Relaxed structures: Ti5C2N3

The amount of B in Ti5C2N3 was varied, by putting it in place of one N atom (site 1 of 2) in cells of 70, 30 and 20 atoms. In each cell the atoms and the lattice relaxed.

B substituting for N (site 1 of 2) in Ti5C2N3 (C2/m), 4.76% B, relaxed in r2SCAN:
70
Lattice="-5.0065 -7.5512 -0.0007 6.3778 -0.0033 6.4621 -3.6439 6.0434 6.4585" pbc="T T T"
Ti -1.351 -1.512 0.653
N -2.718 -3.034 1.284
Ti -4.09 -4.531 1.958
Ti 0.919 -0.003 1.952
C -0.442 -1.511 2.585
C -0.45 1.51 2.57
Ti -1.818 -6.044 3.232
Ti -1.822 -3.023 3.224
Ti -1.818 -0.007 3.225
Ti -1.827 3.021 3.234
C -3.193 -4.532 3.891
C 1.807 -3.027 3.885
C -3.192 -1.513 3.89
C 1.804 0.005 3.883
C -3.183 1.499 3.887
Ti 0.453 -4.527 4.505
Ti -4.564 -3.019 4.497
Ti 0.457 -1.512 4.51
Ti -4.559 -0.001 4.497
Ti 0.45 1.504 4.505
N -0.922 -6.023 5.195
N -0.924 -3.02 5.193
N -5.935 -1.511 5.19
B 4.092 -1.513 5.179
N -0.925 -0.003 5.192
N -0.928 3.022 5.19
Ti -2.298 -4.53 5.791
Ti 2.718 -3.034 5.817
Ti -2.296 -1.511 5.793
Ti 2.718 0.01 5.814
Ti -2.297 1.511 5.794
Ti -2.309 4.531 5.781
N 1.356 -4.547 6.469
N -3.639 -3.019 6.458
N -8.637 -1.495 6.462
N 1.352 -1.513 6.47
N -3.64 0 6.458
N 1.354 1.523 6.465
N -3.629 3.01 6.463
Ti 0.02 -6.053 7.13
Ti 0.022 -3.024 7.138
Ti -4.981 -1.508 7.124
Ti 0.026 0.002 7.132
Ti -4.985 1.509 7.125
Ti 0.019 3.033 7.129
N -1.346 -4.529 7.729
N -1.347 -1.51 7.727
N -6.355 0.006 7.729
N 3.656 0.006 7.747
N -1.345 1.508 7.729
N -1.357 4.534 7.714
Ti -2.722 -3.02 8.424
Ti 2.291 -1.51 8.415
Ti -2.723 -0.001 8.418
Ti 2.289 1.513 8.414
Ti -2.725 3.022 8.411
C 0.923 -3.024 9.032
C -4.088 -1.5 9.017
C 0.919 -0.002 9.031
C -4.092 1.511 9.027
C 0.918 3.015 9.018
Ti -0.453 -1.512 9.689
Ti -0.446 1.518 9.688
Ti -0.472 4.535 9.66
C -1.812 -3.021 10.343
C -1.815 0.014 10.346
Ti -3.182 -1.489 10.968
Ti 1.825 2.998 10.97
N 0.446 1.49 11.653
Ti -0.925 -0.002 12.249

B substituting for N (site 1 of 2) in Ti5C2N3 (C2/m), 4.76% B, relaxed in PBE:
70
Lattice="-5.0202 -7.5724 -0.0026 6.3951 -0.0016 6.4773 -3.6517 6.0606 6.4732" pbc="T T T"
N -5.007 -7.561 0.002
Ti -1.354 -1.516 0.66
N -2.727 -3.041 1.286
Ti -4.1 -4.543 1.959
Ti 0.921 -0.001 1.955
C -0.445 -1.515 2.59
C -0.45 1.515 2.578
Ti -1.822 -6.06 3.237
Ti -1.826 -3.031 3.231
Ti -1.824 -0.006 3.232
Ti -1.829 3.031 3.24
C -3.2 -4.544 3.896
C 1.813 -3.033 3.893
C -3.201 -1.517 3.897
C 1.811 0.005 3.892
C -3.192 1.504 3.894
Ti 0.454 -4.539 4.516
Ti -4.573 -3.028 4.509
Ti 0.458 -1.515 4.521
Ti -4.571 0 4.51
Ti 0.452 1.51 4.516
N -0.924 -6.04 5.202
N -0.926 -3.028 5.201
N -5.948 -1.515 5.198
B 4.103 -1.516 5.188
N -0.926 -0.002 5.2
N -0.926 3.03 5.2
Ti -2.3 -4.542 5.804
Ti 2.723 -3.045 5.83
Ti -2.301 -1.514 5.806
Ti 2.722 0.014 5.829
Ti -2.3 1.515 5.808
Ti -2.31 4.545 5.795
N 1.362 -4.557 6.482
N -3.648 -3.027 6.471
N 1.358 -1.516 6.482
N -3.649 0.001 6.472
N 1.36 1.527 6.479
N -3.638 3.021 6.478
Ti 0.019 -6.066 7.144
Ti 0.022 -3.03 7.149
Ti -4.995 -1.511 7.138
Ti 0.024 0.002 7.146
Ti -4.998 1.515 7.139
Ti 0.019 3.039 7.143
N -1.349 -4.541 7.747
N -1.351 -1.513 7.746
N -6.372 0.006 7.747
N -1.349 1.513 7.748
N -1.36 4.547 7.735
N 3.666 0.007 7.765
Ti -2.729 -3.027 8.438
Ti 2.296 -1.514 8.432
Ti -2.729 0 8.433
Ti 2.295 1.517 8.432
Ti -2.731 3.03 8.429
C -4.097 -1.505 9.04
C -4.1 1.516 9.049
C 0.923 3.026 9.043
C 0.927 -3.03 9.053
C 0.922 0 9.054
Ti -0.452 -1.515 9.71
Ti -0.447 1.523 9.71
Ti -0.473 4.549 9.678
C -1.817 -3.028 10.364
C -1.819 0.014 10.366
Ti -3.185 -1.489 10.993
Ti 1.836 3.006 10.996
N 0.449 1.498 11.676
Ti -0.925 0.001 12.279

B substituting for N (site 1 of 2) in Ti5C2N3 (C2/m), 11.1% B, relaxed in r2SCAN:
30
Lattice="-5.0235 4.5455 -0.0015 5.0235 4.5455 0.0015 3.6515 0 -6.4648" pbc="T T T"
N 3.639 3.03 -6.457
N -1.372 4.54 -6.456
N 3.652 6.066 -6.454
Ti 2.304 1.517 -5.799
Ti 2.304 4.544 -5.799
Ti 2.283 7.576 -5.803
N 0.923 3.03 -5.208
N 5.949 4.554 -5.178
N 0.926 6.052 -5.179
Ti 4.57 3.03 -4.503
Ti -0.458 4.55 -4.515
Ti 4.565 6.056 -4.514
C 3.202 1.509 -3.902
C 3.202 4.552 -3.902
C 3.209 7.576 -3.879
Ti 1.815 3.03 -3.267
Ti 6.845 4.546 -3.234
Ti 1.822 6.06 -3.236
C 0.448 1.522 -2.582
C 0.448 4.539 -2.582
C 0.461 7.576 -2.578
Ti -0.914 3.03 -1.956
Ti 4.117 4.567 -1.947
Ti -0.906 6.039 -1.949
B 2.731 3.03 -1.285
N -2.299 4.527 -1.27
N 2.724 6.079 -1.269
Ti 1.354 7.576 -0.68
Ti 1.353 1.507 -0.644
Ti 1.353 4.553 -0.644

B substituting for N (site 1 of 2) in Ti5C2N3 (C2/m), 11.1% B, relaxed in PBE:
30
Lattice="-5.036 4.5569 -0.0013 5.036 4.5569 0.0013 3.6609 0 -6.4809" pbc="T T T"
N 3.65 3.038 -6.474
N -1.376 4.552 -6.473
N 3.66 6.081 -6.471
Ti 2.31 1.52 -5.814
Ti 2.31 4.556 -5.814
Ti 2.292 7.595 -5.813
N 0.925 3.038 -5.218
N 5.964 4.564 -5.19
N 0.928 6.068 -5.192
Ti 4.582 3.038 -4.516
Ti -0.459 4.562 -4.528
Ti 4.577 6.071 -4.526
C 3.209 1.514 -3.908
C 3.209 4.562 -3.908
C 3.216 7.595 -3.888
Ti 1.818 3.038 -3.278
Ti 6.863 4.558 -3.243
Ti 1.827 6.075 -3.244
C 0.451 1.526 -2.588
C 0.451 4.55 -2.588
C 0.46 7.595 -2.585
Ti -0.918 3.038 -1.959
Ti 4.13 4.582 -1.954
Ti -0.906 6.051 -1.955
B 2.738 3.038 -1.291
N -2.304 4.541 -1.276
N 2.732 6.092 -1.274
Ti 1.359 7.595 -0.68
Ti 1.354 1.506 -0.642
Ti 1.354 4.569 -0.642

B substituting for N (site 1 of 2) in Ti5C2N3 (C2/m), 16.7% B, relaxed in r2SCAN:
20
Lattice="-5.0315 -1.517 -0.0013 -0.0015 6.0728 -0.0013 -1.3748 1.52 -6.481" pbc="T T T"
N -1.379 1.53 -6.469
N -1.389 4.546 -6.462
Ti -2.727 3.035 -5.81
Ti -2.741 6.079 -5.821
N -4.101 1.531 -5.191
N -4.115 4.546 -5.21
Ti -5.498 0.001 -4.523
Ti -5.491 3.041 -4.523
C -1.827 3.031 -3.915
C -1.819 6.081 -3.9
Ti -3.222 4.554 -3.278
Ti -3.205 1.523 -3.247
C -4.572 0.008 -2.596
C -4.581 3.032 -2.589
Ti -0.904 3.017 -1.954
Ti -0.905 6.093 -1.952
N -2.301 1.519 -1.272
B -2.298 4.555 -1.289
Ti -3.675 3.025 -0.66
Ti -3.67 0.012 -0.65

B substituting for N (site 1 of 2) in Ti5C2N3 (C2/m), 16.7% B, relaxed in PBE:
20
Lattice="-5.0441 -1.5205 -0.0015 -0.0016 6.0873 -0.0009 -1.3784 1.5232 -6.4956" pbc="T T T"
N -1.382 1.532 -6.485
N -1.392 4.558 -6.478
Ti -2.735 3.041 -5.826
Ti -2.745 6.094 -5.829
N -4.113 1.533 -5.203
N -4.125 4.558 -5.219
Ti -5.51 0.002 -4.537
Ti -5.504 3.047 -4.533
C -1.833 3.039 -3.921
C -1.826 6.094 -3.906
Ti -3.212 1.527 -3.254
Ti -3.231 4.563 -3.289
C -4.583 0.007 -2.602
C -4.592 3.04 -2.595
Ti -0.906 3.022 -1.96
Ti -0.906 6.11 -1.957
N -2.305 1.523 -1.278
B -2.303 4.566 -1.294
Ti -3.689 3.029 -0.659
Ti -3.682 0.016 -0.647
